TaPt (Pm-3m)

TaPt was built from TiPt (Pm-3m) by replacing Ti by Ta.

How was it computed?
Structure relaxed by r2SCAN in the program VASP. Relaxed separately: the hybrid HSE06 (VASP) and PBEsol (VASP).

Computing times, on virtual CPUs of a shared Intel Xeon server
Method | k-points | One run
r2SCAN (VASP) | 11×11×11 | 25 s on 1 CPU
PBEsol (VASP) | 11×11×11 | 9.5 s on 1 CPU
r2SCAN+rVV10 (VASP) | 11×11×11 | 35 s on 1 CPU
HSE12 (VASP) | 10×10×10 | 2.7 min on 16 CPUs
HSE06 (VASP) | 10×10×10 | 2.2 min on 16 CPUs
RPA@PBEsol (VASP) | n/a | 17 min on 8 CPUs
One run is the wall time to compute the 2-atom cell from scratch, at fixed geometry with those k-points, plus any analysis of its bands, orbitals and charges, which differs between methods. HSE12 (VASP) takes its exact exchange from every second k-point along each axis. HSE06 (VASP) takes its exact exchange from every second k-point along each axis. The RPA's time for a cell covers about twenty starts of its program, on the primitive cell and several k-meshes, which count as one run.

A machine-learned potential finds that this structure, once disturbed, distorts and gains at least 326 meV per atom. Optical values are for the mean permittivity over polarisations, from direct transitions, broadened by 0.1 eV or more, and lack excitons, local fields and phonons. They have a k-mesh of their own (30×30×30), which can leave them a few per cent off. Free electrons have Gaussian fillings of 0.2 eV here, and an assumed damping of 0.1 eV. In tests on known metals, the reflectance of orange or red light was typically 5 points off, but up to 30 in coloured ones such as copper and gold. A good reflector's index mostly follows from the damping, and can be several times off. In tests on known crystals, the index and extinction at 193 nm were typically 0.1 off, and at times 0.6. HSE06 tends to make a metal's bands too wide and its moments too large, so a GGA is often nearer to measurement. The density of states is a broadened average over interpolated bands, and can be 20% or more from the value at the Fermi level itself.

Where are the atoms?
The crystal is cubic (Pm-3m). Its primitive cell in extended XYZ format, in Å:
2
Lattice="3.2301 0 0 0 3.2301 0 0 0 3.2301" pbc="T T T"
Ta 0 0 0
Pt 1.615 1.615 1.615

What does the calculation predict?
Formation energy (eV/atom): r2SCAN gives −0.305, HSE06 gives −0.344, PBEsol gives −0.294
Volume per atom (Å³): r2SCAN gives 16.85, HSE06 gives 16.74, PBEsol gives 16.55
Reflectance at 589 nm (%): r2SCAN gives 82.7, PBEsol gives 82.0
Refractive index at 589 nm: r2SCAN gives 0.66, PBEsol gives 0.67
Extinction coefficient at 193 nm: r2SCAN gives 2.80, PBEsol gives 2.89
Density of states at E_F (states/eV per atom): r2SCAN gives 1.31, HSE06 gives 1.05, PBEsol gives 1.34

It has no band gap in r2SCAN, and the states at the Fermi level are mainly Ta d and Pt d. It has none in HSE12 or HSE06 either. In GPAW, PBEsol gives an extinction coefficient at 193 nm of 2.64 (while in VASP it gives 2.89). GAM in the program VASP disagrees on the formation energy, giving −0.160 eV/atom.

What is known of its stability?
At 0 K, PBEsol finds it unstable against strain, though WC in the program GPAW finds no imaginary vibration at the zone centre. The RPA's numerical error is about 5 meV per atom in a crystal with a clear gap and 15 in one without (40 in a magnetic metal), or at times three times that, so it doesn't resolve smaller differences. In RPA@PBEsol (VASP), at the r2SCAN geometry and so with some strain energy, this crystal's formation energy from the elements is −0.321 eV/atom.